Relaxed structures: Ag2Zn5Al

The crystal structure of Ag2Zn5Al was changed from I4/mmm to Pbam or I4mm. The composition was held, and the atoms and the lattice relaxed within each structure's symmetry.

Ag2Zn5Al (I4/mmm), started as I4/mmm, relaxed in PBEsol (VASP):
{"group": "I4/mmm", "cell": {"a": 5.509, "c": 7.851}, "sites": [["Ag", "4c", 0, 0.5, 0], ["Al", "2a", 0, 0, 0], ["Zn", "2b", 0, 0, 0.5], ["Zn", "8f", 0.25, 0.25, 0.25]]}

Ag2Zn5Al (Pbam), relaxed in PBEsol (VASP):
{"group": "Pbam", "cell": {"a": 5.785, "b": 10.734, "c": 3.858}, "sites": [["Ag", "4g", 0.2488, 0.3747, 0], ["Al", "2d", 0, 0.5, 0.5], ["Zn", "2b", 0, 0, 0.5], ["Zn", "4g", 0.2453, 0.1253, 0], ["Zn", "4h", 0.0011, 0.7509, 0.5]]}
